Orthorhombic Y2RuCoZn from first principles

This crystal was derived from Y2RuNiZn (Imm2) by replacing Ni by Co.

Method
The geometry is from r2SCAN (our DFT code, 500 eV cutoff) under symmetry constraints. Values from the hybrid HSEsol (our DFT code), PBEsol (our DFT code) and the machine-learned potential PET-OMat-S follow a separate relaxation.

Computing times, on virtual CPUs of a shared AMD EPYC server
Method | k-points | One run
r2SCAN (our DFT code) | 11×11×11 | 2.6 min on 1 CPU
PBEsol (our DFT code) | 11×11×11 | 80 s on 1 CPU
r2SCAN+rVV10 (our DFT code) | 11×11×11 | 95 s on 1 CPU
TM (VASP) | 11×11×11 | not given
HSEsol (our DFT code) | 9×9×9 | 55 s on 8 CPUs
PET-OMat-S | n/a | under 1 s on 1 CPU
One run is the wall time to compute the 5-atom cell from scratch, at fixed geometry with those k-points, plus any analysis of its bands, orbitals and charges, which differs between methods.

The properties listed below are for a state with no moment on Co. HSEsol tends to make a metal's bands too wide and its moments too large, so a GGA is often nearer to measurement. HSEsol is HSE06's screened hybrid on PBEsol in place of PBE. The density of states is a broadened average over interpolated bands, and can be 20% or more from the value at the Fermi level itself.

Structure
The crystal is orthorhombic (Imm2). Its primitive cell in JSON:
{"lattice_angstrom": [[-2.0929, 4.1135, 2.7507], [2.0929, -4.1135, 2.7507], [2.0929, 4.1135, -2.7507]], "species": ["Co", "Zn", "Y", "Y", "Ru"], "fractional": [[0.7304, 0.7304, 0.0], [0.9963, 0.4963, 0.5], [0.7073, 0.9983, 0.7091], [0.2892, 0.9983, 0.2909], [0.3023, 0.3023, 0.0]]}

Properties
Property | Method and value
Formation energy (eV/atom) | r2SCAN gives −0.277, PBEsol gives −0.304, PET-OMat-S gives −0.322
Volume per atom (Å³) | r2SCAN gives 18.95, HSEsol gives 18.44, PBEsol gives 18.39, PET-OMat-S gives 19.29
Bulk modulus (GPa) | PBEsol gives 108, PET-OMat-S gives 90
Density of states at E_F (states/eV per atom) | r2SCAN gives 0.70, HSEsol gives 0.44, PBEsol gives 0.79
Shear modulus (GPa) | PBEsol gives 41, PET-OMat-S gives 29
Debye temperature from elasticity (K) | PBEsol gives 301, PET-OMat-S gives 256

It has no band gap in r2SCAN, and the states at the Fermi level are mainly Co d, Y d and Ru d. It has none in HSEsol either.

Stability
At 0 K, r2SCAN finds no imaginary vibration at the zone centre.